Relaxed structures from a DFT study of Ge on Pb's site in PbTiO3 (P4mm)

They can include metastable forms and reference structures, such as a clean host or a free molecule. Learned potentials proposed many of the starting structures, and made any amorphous part.

A periodic cell (GeO36Pb11Ti12), relaxed in r2SCAN:
60
Lattice="7.6846 -3.8423 4.4826 3.8423 7.6846 -4.4826 -3.8423 7.6846 4.4826" pbc="T T T"
Ge 3.841 7.688 -3.89
O 3.848 5.841 -2.86
Ti 5.79 5.751 -2.363
O 1.992 1.975 -0.579
O 1.93 5.762 -0.614
O 5.767 5.771 -0.606
O 1.933 9.61 -0.617
Pb -0.009 3.82 0.061
Pb 3.843 3.84 0.071
Pb 7.723 3.842 0.065
Pb -0.015 7.687 0.09
Pb 3.846 7.696 0.101
Pb 7.683 7.701 0.087
Pb 3.852 11.531 0.09
Pb -0.008 11.557 0.064
O 1.839 0.003 1.627
O 0 1.834 1.616
O 9.691 3.842 1.616
O 5.772 0.006 1.668
O 3.832 1.895 1.681
O 7.697 1.945 1.678
O 1.887 3.836 1.676
O 5.75 3.837 1.659
O 7.69 5.732 1.679
O -0.003 5.765 1.656
O 3.83 5.754 1.671
O 1.917 7.688 1.673
O 5.757 7.68 1.673
O 0.002 9.603 1.659
O 3.836 9.608 1.679
O 1.894 11.539 1.687
Ti 1.941 1.945 2.111
Ti 5.765 1.92 2.117
Ti 9.593 1.9 2.113
Ti 1.908 5.768 2.121
Ti 5.752 5.756 2.117
Ti 9.586 5.788 2.109
Ti 1.915 9.604 2.129
Ti 5.768 9.612 2.165
O 5.718 -1.855 3.909
O 1.923 1.922 3.868
O 5.763 1.919 3.874
O -1.844 5.708 3.905
O 1.911 5.763 3.879
O 5.757 5.757 3.874
O 5.71 9.548 3.91
O 1.916 9.606 3.887
Pb -0.024 7.674 4.549
Pb 3.842 3.845 4.62
Pb 3.84 7.669 4.558
O 5.788 -0.005 6.16
O 3.845 1.901 6.181
O 5.774 3.842 6.174
O 1.906 3.85 6.184
O -0.002 5.79 6.17
O 3.852 5.78 6.178
O 5.791 7.692 6.16
Ti 5.766 1.931 6.643
Ti 1.938 5.771 6.646
Ti 5.771 5.755 6.641

A periodic cell (GeO36Pb11Ti12, charge +2), relaxed in r2SCAN:
60
Lattice="7.6846 -3.8423 4.4826 3.8423 7.6846 -4.4826 -3.8423 7.6846 4.4826" pbc="T T T"
Ge 3.844 7.683 -3.104
O 3.842 5.899 -2.886
Ti 5.894 5.655 -2.434
O 1.867 5.732 -0.658
O 5.81 5.714 -0.677
O 1.876 9.643 -0.658
O 1.995 1.954 -0.53
Pb 7.673 3.837 -0.026
Pb 3.868 3.887 -0.027
Pb -0.044 7.686 0.063
Pb 3.862 7.716 0.182
O 1.786 0.001 1.6
O 5.791 0.002 1.649
O 0 1.781 1.602
O 3.849 1.871 1.643
O 7.685 1.962 1.646
O 5.735 3.833 1.609
O 9.743 3.845 1.582
O 1.879 3.858 1.646
O 3.822 5.761 1.608
O 1.929 7.687 1.632
O 5.754 7.679 1.638
O 3.841 9.608 1.643
O 7.672 5.715 1.655
O -0.014 5.778 1.664
O -0.005 9.589 1.658
O 1.881 11.518 1.658
Ti 2.036 2.048 2.046
Ti 9.496 1.802 2.073
Ti 5.764 1.918 2.08
Ti 5.726 5.739 2.083
Ti 1.891 5.781 2.086
Ti 9.489 5.882 2.074
Ti 1.901 9.587 2.099
Ti 5.786 9.62 2.186
O 5.778 1.908 3.839
O 1.961 1.968 3.803
O 1.933 5.785 3.846
O 5.746 5.759 3.839
O 5.725 -1.849 3.934
O 5.72 9.541 3.925
O 1.918 9.593 3.858
O -1.861 5.728 3.953
Pb 3.809 0.065 4.512
Pb 7.631 0.054 4.477
Pb 0.075 3.799 4.512
Pb 3.817 7.61 4.496
Pb 7.65 7.64 4.472
Pb 0.05 7.656 4.467
Pb 3.85 3.844 4.634
O 5.795 0.019 6.161
O 3.847 1.895 6.194
O 5.768 3.84 6.204
O 1.905 3.852 6.194
O 0.03 5.801 6.152
O 3.867 5.785 6.201
O 5.812 7.667 6.17
Ti 5.755 1.955 6.693
Ti 5.771 5.727 6.694
Ti 1.976 5.771 6.675

A periodic cell (GeO36Pb11Ti12, charge +1, atomic moments summing to 0.7 μB), relaxed in r2SCAN:
60
Lattice="7.6846 -3.8423 4.4826 3.8423 7.6846 -4.4826 -3.8423 7.6846 4.4826" pbc="T T T"
Ge 3.843 7.683 -3.612
O 3.845 5.907 -2.896
Ti 5.836 5.708 -2.394
O 1.987 1.961 -0.569
O 1.914 5.748 -0.63
O 5.781 5.753 -0.637
O 1.917 9.624 -0.635
Pb 7.718 3.836 0.019
Pb 3.857 3.851 0.032
Pb -0.02 11.536 0.029
Pb -0.029 7.686 0.082
Pb 3.851 7.704 0.125
Pb 7.673 7.722 0.068
Pb 3.877 11.517 0.073
O 1.774 0 1.592
O -0.002 1.774 1.588
O 5.739 3.83 1.634
O 9.751 3.841 1.584
O 3.823 5.747 1.643
O 5.786 0.006 1.658
O 3.832 1.872 1.667
O 7.699 1.966 1.672
O 1.869 3.836 1.665
O 7.688 5.708 1.673
O -0.01 5.769 1.654
O 1.92 7.688 1.657
O 5.758 7.677 1.66
O -0.002 9.596 1.652
O 3.836 9.615 1.664
O 1.874 11.539 1.676
Ti 5.765 1.917 2.099
Ti 9.551 1.857 2.099
Ti 1.98 1.987 2.08
Ti 5.737 5.745 2.097
Ti 1.898 5.776 2.099
Ti 9.543 5.826 2.095
Ti 1.909 9.595 2.111
Ti 5.776 9.619 2.162
O 1.933 1.931 3.836
O 5.729 -1.862 3.911
O 5.765 1.912 3.856
O -1.858 5.721 3.916
O 1.917 5.777 3.858
O 5.746 5.761 3.853
O 1.917 9.596 3.87
O 5.719 9.552 3.904
Pb 7.656 -0.004 4.509
Pb 3.831 7.644 4.532
Pb 0.002 7.669 4.506
Pb 3.848 3.846 4.618
O 5.801 -0.004 6.164
O 3.848 1.895 6.175
O 5.772 3.841 6.175
O 1.907 3.855 6.173
O 0.005 5.81 6.166
O 3.862 5.788 6.177
O 5.813 7.69 6.166
Ti 5.76 1.946 6.656
Ti 5.772 5.739 6.654
Ti 1.961 5.77 6.651

A periodic cell (GeO36Pb11Ti12, charge +2), relaxed in r2SCAN:
60
Lattice="7.6846 -3.8423 4.4826 3.8423 7.6846 -4.4826 -3.8423 7.6846 4.4826" pbc="T T T"
Ge 3.632 7.468 -3.548
O 3.786 5.822 -2.685
Ti 5.842 5.705 -2.379
O 1.992 1.975 -0.559
O 5.871 5.8 -0.616
O 2.004 9.694 -0.599
O 1.861 5.674 -0.408
Pb 7.654 7.733 0.04
Pb 3.886 11.5 0.041
Pb 3.871 3.855 0.073
Pb 7.64 3.9 0.13
Pb 0.015 7.718 0.144
Pb 0.05 11.486 0.142
Pb 3.97 7.817 0.273
O 1.627 -0.115 1.34
O -0.115 1.623 1.349
O 5.788 0.004 1.628
O 3.787 1.798 1.657
O 7.694 1.929 1.744
O 1.802 3.781 1.695
O 5.734 3.838 1.685
O 3.858 5.735 1.719
O 7.69 5.697 1.747
O -0.003 5.788 1.693
O 1.947 7.714 1.736
O 0.032 9.615 1.696
O 1.895 11.541 1.714
O 9.678 3.775 1.808
Ti 1.913 1.907 1.927
O 5.817 7.762 1.914
O 3.943 9.677 1.894
Ti 5.74 1.93 2.1
Ti 1.922 5.761 2.08
Ti 9.541 5.821 2.129
Ti 5.75 5.834 2.197
Ti 1.999 9.604 2.205
Ti 9.495 1.809 2.327
Ti 6.018 9.872 2.313
O 1.798 1.763 3.677
O 1.954 5.791 3.848
O 5.623 -1.862 3.855
O 5.728 1.895 3.857
O -1.871 5.62 3.87
O 5.746 5.733 3.952
O 1.911 9.623 3.96
O 6.628 10.475 3.969
Pb -0.019 7.647 4.424
Pb 7.622 -0.054 4.471
Pb 3.932 3.914 4.511
Pb 3.79 7.616 4.593
O 5.812 -0.028 6.137
O 3.858 1.935 6.066
O 1.95 3.873 6.062
O -0.01 5.829 6.113
O 5.771 3.845 6.186
O 3.859 5.794 6.167
O 5.787 7.7 6.216
Ti 5.809 1.924 6.62
Ti 1.931 5.811 6.605
Ti 5.783 5.743 6.661

A periodic cell (GeO69Pb22Ti23), relaxed in r2SCAN:
115
Lattice="-11.5269 3.8423 0 0 -11.5269 4.4826 -3.8423 7.6846 8.9651" pbc="T T T"
Ge -11.523 3.853 0.588
O -1.826 0.003 1.628
O -11.525 2.014 1.635
O -9.69 3.845 1.637
O -3.832 -1.886 1.689
O -9.63 0.013 1.694
O -5.769 0.013 1.678
O -3.827 1.897 1.693
O -7.69 1.951 1.695
Ti -9.611 -1.919 2.138
Ti -5.765 -1.9 2.132
Ti -1.935 -1.934 2.118
Ti -9.586 1.908 2.125
Ti -5.758 1.925 2.14
Ti -1.932 1.942 2.123
O -5.765 -5.763 3.897
O -1.907 -5.771 3.893
O -9.539 -5.704 3.925
O -9.611 -1.926 3.897
O -5.76 -1.909 3.89
O -1.919 -1.916 3.871
O -9.606 1.924 3.878
O -5.76 1.919 3.897
O -1.912 1.918 3.876
O -9.603 5.76 3.879
Pb -7.711 -7.683 4.562
Pb -3.84 -7.683 4.571
Pb -11.524 -3.87 4.559
Pb -7.68 -3.841 4.574
Pb -3.84 -3.842 4.589
Pb -11.523 -0.002 4.585
Pb -7.681 0.001 4.592
Pb -3.842 0.008 4.592
Pb -11.521 3.848 4.593
Pb -7.668 3.849 4.596
Pb -3.834 3.861 4.603
O -11.52 -5.854 6.117
O -5.745 -7.691 6.162
O -1.885 -7.693 6.174
O -7.684 -5.789 6.179
O -3.828 -5.769 6.163
O -5.76 -3.852 6.166
O -9.627 -3.849 6.174
O -1.915 -3.84 6.158
O -11.521 -1.913 6.158
O -7.686 -1.925 6.169
O -3.839 -1.921 6.16
O -9.605 0.001 6.164
O -5.76 -0.003 6.169
O -11.524 1.925 6.162
O -7.682 1.921 6.17
O -3.838 1.924 6.172
O -13.443 3.844 6.165
O -9.602 3.841 6.165
O -5.761 3.842 6.174
O -11.523 5.763 6.168
O -7.681 5.763 6.17
O -13.44 7.686 6.175
Ti -5.748 -5.775 6.619
Ti -1.906 -5.758 6.615
Ti -9.579 -5.742 6.61
Ti -9.608 -1.917 6.622
Ti -5.761 -1.927 6.618
Ti -1.919 -1.92 6.62
Ti -9.604 1.92 6.623
Ti -5.759 1.922 6.627
Ti -13.445 5.768 6.627
Ti -9.598 5.765 6.621
Ti -5.754 5.771 6.661
O -5.75 -5.768 8.375
O -13.439 -1.915 8.371
O -9.607 -1.917 8.379
O -5.756 -1.927 8.374
O -13.446 1.92 8.375
O -9.605 1.924 8.38
O -5.757 1.929 8.384
O -5.822 5.706 8.406
O -13.446 5.772 8.383
O -9.593 5.769 8.379
O -13.379 9.553 8.408
Pb -3.839 3.874 9.045
Pb -7.652 7.69 9.041
Pb -11.526 -3.827 9.082
Pb -7.667 -3.838 9.081
Pb -3.837 -3.84 9.12
Pb -11.533 0.007 9.084
Pb -7.677 -0.005 9.083
Pb -3.839 -0.01 9.081
Pb -11.533 3.841 9.083
Pb -7.685 3.845 9.059
Pb -11.524 7.689 9.056
O -3.84 1.919 10.646
O -3.838 -5.776 10.678
O -9.6 -3.841 10.656
O -5.774 -3.842 10.675
O -11.522 -1.918 10.655
O -7.681 -1.918 10.655
O -3.839 -1.905 10.676
O -13.429 0.004 10.676
O -9.601 0.008 10.66
O -5.76 0.001 10.656
O -11.523 1.93 10.657
O -7.676 1.932 10.656
O -13.444 3.847 10.655
O -9.599 3.858 10.656
O -5.733 3.855 10.657
O -11.531 5.778 10.654
Ti -13.447 -1.909 11.145
Ti -9.6 -1.915 11.105
Ti -5.751 -1.925 11.144
Ti -13.45 1.92 11.143
Ti -9.602 1.932 11.104
Ti -5.753 1.92 11.1
O -9.603 -1.918 12.864
O -5.816 -1.861 12.89

A periodic cell (GeO69Pb22Ti23, charge +2), relaxed in r2SCAN:
115
Lattice="-11.5269 3.8423 0 0 -11.5269 4.4826 -3.8423 7.6846 8.9651" pbc="T T T"
Ge -11.517 3.854 1.405
O -1.781 0.012 1.631
O -11.521 2.062 1.63
O -9.727 3.851 1.636
O -3.858 -1.861 1.686
O -9.646 -0.014 1.693
O -5.786 0.021 1.677
O -3.837 1.881 1.696
O -7.667 1.978 1.689
Ti -9.62 -1.961 2.147
Ti -2.036 -2.032 2.093
Ti -5.801 -1.896 2.135
Ti -9.486 1.808 2.101
Ti -2.019 2.052 2.122
Ti -5.753 1.934 2.154
O -1.956 -1.947 3.842
O -5.756 -5.772 3.914
O -1.89 -5.787 3.906
O -9.623 -1.944 3.908
O -5.785 -1.913 3.894
O -9.567 1.89 3.85
O -5.76 1.927 3.908
O -1.946 1.963 3.869
O -9.555 5.798 3.871
O -1.965 -9.553 3.987
O -9.537 -5.714 3.998
Pb -7.626 -7.662 4.508
Pb -3.853 -7.631 4.535
Pb -11.513 -3.78 4.52
Pb -7.63 -3.787 4.56
Pb -3.84 -3.825 4.604
Pb -11.511 0.022 4.59
Pb -7.664 0.01 4.623
Pb -3.847 0.012 4.604
Pb -7.649 3.865 4.621
Pb -3.838 3.886 4.647
Pb -11.515 3.858 4.703
O -11.514 -5.884 6.132
O -5.722 -7.684 6.167
O -1.864 -7.658 6.189
O -7.65 -5.805 6.188
O -3.807 -5.76 6.176
O -9.635 -3.817 6.197
O -5.759 -3.844 6.181
O -1.907 -3.819 6.169
O -11.511 -1.894 6.171
O -7.687 -1.923 6.196
O -3.838 -1.913 6.178
O -9.599 0.022 6.194
O -5.76 0.004 6.193
O -11.518 1.945 6.169
O -7.68 1.936 6.204
O -3.836 1.926 6.201
O -13.434 3.849 6.165
O -5.755 3.847 6.218
O -9.604 3.85 6.175
O -11.521 5.759 6.177
O -7.672 5.764 6.215
O -13.434 7.69 6.223
Ti -5.704 -5.762 6.643
Ti -1.892 -5.711 6.643
Ti -9.47 -5.637 6.605
Ti -5.757 -1.92 6.647
Ti -1.927 -1.915 6.643
Ti -13.455 5.776 6.649
Ti -9.585 5.781 6.635
Ti -9.602 -1.875 6.66
Ti -9.593 1.926 6.657
Ti -5.757 1.922 6.654
Ti -5.742 5.771 6.726
O -5.723 -5.761 8.396
O -13.431 -1.885 8.396
O -9.608 -1.897 8.417
O -5.743 -1.931 8.402
O -13.45 1.921 8.396
O -9.598 1.946 8.415
O -5.746 1.933 8.416
O -13.455 5.769 8.409
O -9.596 5.792 8.398
O -5.814 5.712 8.472
O -13.382 9.558 8.473
Pb -7.727 3.798 9.032
Pb -3.841 3.784 8.988
Pb -11.497 7.647 9.015
Pb -7.716 7.697 8.984
Pb -11.535 -3.809 9.106
Pb -7.634 -3.828 9.12
Pb -3.842 -0.056 9.103
Pb -11.544 0.006 9.125
Pb -7.668 -0.027 9.109
Pb -11.551 3.806 9.107
Pb -3.83 -3.843 9.163
O -3.84 1.904 10.65
O -3.83 -5.773 10.743
O -9.602 -3.838 10.679
O -5.767 -3.848 10.736
O -11.522 -1.917 10.698
O -7.672 -1.925 10.696
O -3.833 -1.916 10.74
O -13.424 0.001 10.744
O -9.592 0.012 10.689
O -5.761 -0.018 10.693
O -11.523 1.93 10.703
O -7.669 1.937 10.672
O -13.445 3.824 10.694
O -5.715 3.831 10.659
O -9.597 3.862 10.668
O -11.545 5.776 10.658
Ti -9.595 -1.91 11.116
Ti -9.598 1.938 11.115
Ti -5.751 1.882 11.111
Ti -13.445 -1.908 11.21
Ti -5.741 -1.94 11.207
Ti -13.449 1.903 11.217
O -9.596 -1.915 12.883

A periodic cell (GeO69Pb22Ti23, charge +1, atomic moments summing to 0.7 μB), relaxed in r2SCAN:
115
Lattice="-11.5269 3.8423 0 0 -11.5269 4.4826 -3.8423 7.6846 8.9651" pbc="T T T"
Ge -11.519 3.848 0.888
O -1.776 0.006 1.598
O -11.522 2.065 1.602
O -9.736 3.846 1.602
O -3.836 -1.859 1.69
O -9.647 0.01 1.69
O -5.783 0.02 1.669
O -3.825 1.878 1.688
O -7.686 1.976 1.688
Ti -1.977 -1.976 2.109
Ti -9.617 -1.94 2.13
Ti -5.784 -1.896 2.127
Ti -9.541 1.865 2.112
Ti -5.755 1.929 2.135
Ti -1.969 1.99 2.114
O -5.761 -5.767 3.894
O -1.899 -5.783 3.889
O -9.543 -5.711 3.931
O -9.614 -1.94 3.889
O -5.778 -1.911 3.886
O -1.926 -1.923 3.861
O -9.595 1.916 3.864
O -5.76 1.923 3.89
O -1.92 1.932 3.866
O -9.589 5.769 3.872
Pb -7.685 -7.676 4.522
Pb -3.849 -7.662 4.54
Pb -11.517 -3.844 4.525
Pb -7.662 -3.822 4.558
Pb -3.839 -3.836 4.588
Pb -11.514 0.006 4.583
Pb -7.672 0.006 4.601
Pb -3.843 0.01 4.596
Pb -11.518 3.853 4.623
Pb -7.659 3.856 4.604
Pb -3.836 3.871 4.613
O -11.517 -5.898 6.09
O -5.728 -7.691 6.151
O -1.865 -7.686 6.17
O -7.677 -5.814 6.177
O -3.816 -5.771 6.155
O -5.763 -3.854 6.157
O -9.64 -3.847 6.179
O -1.913 -3.832 6.154
O -11.515 -1.906 6.152
O -7.689 -1.933 6.168
O -3.839 -1.923 6.158
O -9.597 0.01 6.172
O -5.762 0 6.172
O -11.519 1.929 6.165
O -7.679 1.928 6.178
O -3.836 1.925 6.176
O -13.443 3.848 6.165
O -9.598 3.846 6.17
O -5.757 3.845 6.18
O -11.521 5.765 6.172
O -7.676 5.766 6.177
O -13.438 7.689 6.182
Ti -5.727 -5.772 6.615
Ti -9.533 -5.701 6.603
Ti -1.898 -5.737 6.614
Ti -9.606 -1.899 6.628
Ti -5.759 -1.925 6.617
Ti -1.918 -1.915 6.622
Ti -9.599 1.926 6.633
Ti -5.758 1.925 6.63
Ti -13.445 5.773 6.631
Ti -9.593 5.772 6.622
Ti -5.748 5.773 6.67
O -5.735 -5.767 8.369
O -13.434 -1.902 8.368
O -9.606 -1.909 8.383
O -5.752 -1.931 8.372
O -13.446 1.92 8.376
O -9.595 1.94 8.391
O -5.755 1.939 8.39
O -5.814 5.715 8.416
O -13.446 5.778 8.389
O -9.591 5.781 8.383
O -13.384 9.561 8.418
Pb -7.704 3.827 9.04
Pb -3.839 3.849 9.007
Pb -11.509 7.67 9.027
Pb -7.665 7.69 9.003
Pb -11.531 -3.818 9.087
Pb -7.654 -3.832 9.088
Pb -3.833 -3.84 9.116
Pb -11.532 0.006 9.088
Pb -7.672 -0.014 9.083
Pb -3.839 -0.025 9.074
Pb -11.537 3.828 9.081
O -3.84 1.914 10.634
O -11.538 5.782 10.647
O -3.833 -5.772 10.688
O -9.6 -3.839 10.656
O -5.768 -3.843 10.682
O -11.519 -1.916 10.662
O -7.676 -1.921 10.659
O -3.834 -1.907 10.682
O -13.425 0.005 10.685
O -9.591 0.011 10.661
O -5.762 -0.005 10.656
O -11.518 1.934 10.661
O -7.67 1.943 10.655
O -13.442 3.839 10.654
O -9.594 3.866 10.655
O -5.714 3.854 10.657
Ti -9.596 -1.914 11.101
Ti -13.447 1.915 11.15
Ti -9.599 1.935 11.098
Ti -5.75 1.902 11.096
Ti -13.445 -1.906 11.155
Ti -5.744 -1.931 11.15
O -9.598 -1.916 12.863
O -5.807 -1.87 12.896

A periodic cell (GeO69Pb22Ti23, charge +2), relaxed in r2SCAN:
115
Lattice="-11.5269 3.8423 0 0 -11.5269 4.4826 -3.8423 7.6846 8.9651" pbc="T T T"
Ge -11.749 3.614 0.916
O -9.902 3.717 1.331
O -1.92 -3.825 1.736
O -9.654 0.018 1.737
O -5.799 0.033 1.715
O -3.841 1.873 1.723
O -7.717 2.004 1.684
O -3.852 -1.892 1.755
O -1.873 -0.079 1.78
O -11.601 1.981 1.807
Ti -1.989 1.959 2.131
Ti -9.615 -1.952 2.169
Ti -5.806 -1.899 2.153
Ti -9.553 1.873 2.157
Ti -5.794 1.951 2.171
Ti -2.052 -2.033 2.329
O -9.699 5.611 3.692
O -5.779 -5.807 3.883
O -1.925 -5.805 3.883
O -9.55 -5.741 3.9
O -9.622 -1.967 3.924
O -5.814 -1.928 3.91
O -1.872 1.946 3.877
O -9.539 2.008 3.901
O -5.806 1.994 3.925
O -2.004 -1.991 4.075
Pb -7.706 -7.728 4.446
Pb -3.858 -7.676 4.522
Pb -11.557 -3.878 4.468
Pb -7.674 -3.834 4.527
Pb -3.874 -3.871 4.625
Pb -11.505 -0.002 4.624
Pb -7.657 0.046 4.64
Pb -3.858 3.869 4.596
Pb -3.88 0.029 4.659
Pb -11.472 3.893 4.653
Pb -7.586 3.948 4.737
O -11.638 -6.077 5.834
O -5.737 -7.722 6.103
O -7.739 -5.924 6.114
O -9.721 -3.926 6.135
O -11.522 -1.911 6.122
O -13.455 7.681 6.115
O -1.832 -7.731 6.158
O -3.828 -5.815 6.165
O -5.813 -3.891 6.163
O -1.919 -3.86 6.186
O -7.713 -1.976 6.151
O -3.876 -1.945 6.194
O -9.577 0.011 6.203
O -5.793 0.014 6.209
O -11.501 1.93 6.208
O -3.849 1.933 6.192
O -7.654 1.98 6.23
O -13.47 3.856 6.202
O -9.581 3.885 6.236
O -11.505 5.765 6.215
Ti -9.608 -5.802 6.427
O -5.681 3.964 6.421
O -7.585 5.841 6.437
Ti -5.766 -5.81 6.578
Ti -1.9 -5.768 6.604
Ti -9.619 -1.943 6.588
Ti -5.788 -1.924 6.614
Ti -1.921 -1.917 6.586
Ti -13.435 5.785 6.625
Ti -9.584 1.938 6.651
Ti -5.743 2.008 6.696
Ti -9.538 5.784 6.73
Ti -5.514 6 6.775
O -5.784 -5.815 8.324
O -9.608 -1.959 8.342
O -13.409 9.466 8.328
O -13.413 -1.935 8.359
O -5.792 -1.94 8.37
O -13.458 1.912 8.352
O -9.562 1.968 8.415
O -13.478 5.851 8.393
O -4.899 6.616 8.43
O -5.741 1.928 8.452
O -9.627 5.824 8.486
Pb -11.503 -3.881 9.042
Pb -7.657 -3.879 9.05
Pb -3.766 -3.783 8.975
Pb -11.522 -0.008 9.049
Pb -7.677 -0.031 9.029
Pb -11.532 7.663 9.038
Pb -3.83 -0.013 9.052
Pb -11.561 3.826 9.077
Pb -7.765 3.779 9.1
Pb -3.789 3.803 9.077
Pb -7.742 7.74 9.076
O -3.807 -5.729 10.535
O -5.729 -3.835 10.514
O -9.596 -3.879 10.628
O -7.676 -1.971 10.569
O -11.498 -1.939 10.63
O -3.836 -1.917 10.642
O -13.412 -0.004 10.636
O -9.582 -0.017 10.644
O -5.776 -0.006 10.642
O -11.521 1.924 10.634
O -7.688 1.94 10.632
O -3.844 1.922 10.652
O -13.452 3.841 10.653
O -9.609 3.854 10.654
O -11.556 5.778 10.675
Ti -9.576 -1.953 11.056
Ti -13.397 -1.935 11.073
Ti -5.761 -1.908 11.074
Ti -13.458 1.894 11.119
Ti -9.62 1.902 11.086
Ti -5.767 1.905 11.091
O -9.541 -1.985 12.824
O -5.897 -1.916 12.81

A periodic cell (GeO36Pb11Ti12, charge +2), relaxed in r2SCAN:
60
Lattice="7.6846 -3.8423 4.4826 3.8423 7.6846 -4.4826 -3.8423 7.6846 4.4826" pbc="T T T"
O 3.817 5.531 -2.717
Ti 5.69 5.761 -2.423
O 5.695 5.832 -0.656
O 1.892 5.865 -0.658
O 1.339 1.59 -0.549
O 1.854 9.603 -0.535
Pb 7.704 3.816 -0.001
Pb 3.884 3.977 0.043
Pb -0.017 4.082 0.033
Pb -0.024 7.714 0.135
Pb 3.82 7.699 0.116
Pb 7.62 7.741 0.092
Pb -0.056 11.507 0.141
Pb 3.808 11.525 0.156
Ge -0.026 0.772 0.533
O 1.45 0.067 1.496
O 10.03 3.922 1.483
O 7.727 2.094 1.631
O 5.67 3.853 1.603
O 5.879 -0.022 1.746
O 3.802 1.792 1.668
O -0.021 2.149 1.716
O 1.98 3.875 1.709
O 7.718 5.62 1.682
O -0.025 5.749 1.733
O 3.829 5.815 1.693
O 1.871 7.701 1.745
O 5.842 7.664 1.684
O 3.845 9.561 1.735
O 1.975 11.516 1.727
O -0.081 9.635 1.875
Ti 5.794 1.917 2.045
Ti 9.651 1.906 2.061
Ti 1.998 2.021 2.143
Ti 5.749 5.748 2.129
Ti 1.902 5.803 2.194
Ti 9.515 5.867 2.201
Ti 1.895 9.608 2.205
Ti 5.766 9.597 2.179
O 5.793 1.96 3.809
O 6.328 -2.246 3.883
O 1.993 1.859 3.888
O 5.781 5.735 3.884
O 5.764 9.557 3.929
O -1.925 5.736 3.975
O 1.872 5.802 3.952
O 1.955 9.623 3.967
Pb 3.879 3.763 4.51
Pb 3.86 7.697 4.535
Pb 0.019 7.596 4.566
O 3.835 5.686 5.986
O 3.832 1.946 6.144
O 1.864 3.845 6.14
O 5.75 3.831 6.15
O 5.677 0.023 6.213
O -0.003 5.891 6.242
O 5.61 7.638 6.279
Ti 2.031 5.69 6.587
Ti 5.717 1.936 6.71
Ti 5.652 5.681 6.652

A periodic cell (GeO36Pb11Ti12, charge +2), relaxed in HSE06:
60
Lattice="7.6846 -3.8423 4.4826 3.8423 7.6846 -4.4826 -3.8423 7.6846 4.4826" pbc="T T T"
Ge 3.839 7.683 -3.031
O 3.837 5.911 -2.859
Ti 5.898 5.647 -2.427
O 1.855 5.714 -0.682
O 5.823 5.7 -0.705
O 1.861 9.662 -0.684
O 1.986 1.954 -0.575
Pb 7.679 3.837 0.007
Pb 3.877 3.891 0.007
Pb -0.036 7.685 0.105
Pb 7.639 7.758 0.065
Pb 3.925 11.482 0.064
Pb 3.858 7.714 0.205
O 1.768 -0.003 1.613
O 5.79 0.004 1.637
O -0.006 1.77 1.623
O 3.846 1.872 1.634
O 7.684 1.961 1.643
O 5.735 3.834 1.604
O 9.751 3.844 1.613
O 1.882 3.854 1.639
O 7.67 5.719 1.648
O 3.826 5.765 1.6
O 1.936 7.688 1.63
O 5.748 7.678 1.629
O 3.842 9.606 1.631
O -0.008 5.776 1.658
O -0.002 9.589 1.657
O 1.887 11.518 1.654
Ti 2.04 2.047 2.048
Ti 9.488 1.798 2.085
Ti 5.761 1.918 2.086
Ti 5.73 5.738 2.088
Ti 1.894 5.778 2.088
Ti 9.478 5.886 2.083
Ti 1.903 9.588 2.103
Ti 5.787 9.621 2.184
O 5.775 1.907 3.807
O 1.976 1.974 3.77
O 1.93 5.791 3.812
O 5.752 5.759 3.806
O 1.922 9.594 3.825
O 5.728 -1.85 3.889
O -1.859 5.727 3.911
O 5.724 9.549 3.884
Pb 7.63 0.053 4.508
Pb 3.813 7.608 4.531
Pb 7.653 7.641 4.511
Pb 0.053 7.66 4.492
Pb 3.855 3.846 4.663
O 0.022 5.804 6.142
O 5.794 0.013 6.152
O 3.847 1.895 6.188
O 5.769 3.838 6.199
O 1.908 3.851 6.186
O 3.862 5.785 6.191
O 5.808 7.672 6.162
Ti 5.76 1.953 6.689
Ti 5.769 5.727 6.688
Ti 1.971 5.771 6.668

A periodic cell (GeO36Pb11Ti12, charge +1, net moment 1 μB), relaxed in HSE06:
60
Lattice="7.6846 -3.8423 4.4826 3.8423 7.6846 -4.4826 -3.8423 7.6846 4.4826" pbc="T T T"
Ge 3.84 7.682 -3.57
O 3.84 5.903 -2.884
Ti 5.835 5.703 -2.384
O 1.903 5.737 -0.658
O 5.788 5.74 -0.665
O 1.908 9.634 -0.66
O 1.986 1.96 -0.606
Pb -0.026 3.84 0.06
Pb 7.714 3.838 0.053
Pb 3.862 3.86 0.064
Pb -0.023 7.687 0.117
Pb 3.85 7.701 0.143
Pb 7.665 7.723 0.098
Pb -0.016 11.535 0.063
Pb 3.883 11.513 0.101
O 1.775 -0.003 1.599
O 5.786 0.01 1.645
O -0.003 1.776 1.599
O 5.737 3.831 1.631
O 9.745 3.841 1.596
O 3.826 5.749 1.64
O 3.828 1.873 1.66
O 7.698 1.965 1.667
O 1.874 3.83 1.664
O 7.691 5.711 1.67
O -0.004 5.769 1.65
O 1.924 7.686 1.656
O 5.759 7.674 1.651
O 0.001 9.596 1.651
O 3.836 9.615 1.654
O 1.879 11.54 1.672
Ti 5.761 1.919 2.106
Ti 9.543 1.854 2.108
Ti 1.984 1.985 2.088
Ti 5.739 5.745 2.107
Ti 1.903 5.772 2.106
Ti 9.539 5.828 2.107
Ti 1.911 9.595 2.116
Ti 5.775 9.615 2.163
O 1.944 1.939 3.808
O 5.764 1.91 3.824
O 1.919 5.78 3.828
O 5.749 5.76 3.824
O 1.917 9.598 3.837
O 5.729 -1.859 3.869
O -1.857 5.722 3.876
O 5.72 9.556 3.865
Pb 0.002 7.671 4.533
Pb 3.825 7.645 4.561
Pb 3.85 3.848 4.651
O 5.801 -0.011 6.155
O 3.849 1.894 6.172
O 5.771 3.841 6.177
O 1.908 3.855 6.173
O -0.003 5.809 6.157
O 3.859 5.789 6.173
O 5.809 7.696 6.157
Ti 1.955 5.774 6.647
Ti 5.766 1.941 6.654
Ti 5.773 5.745 6.655
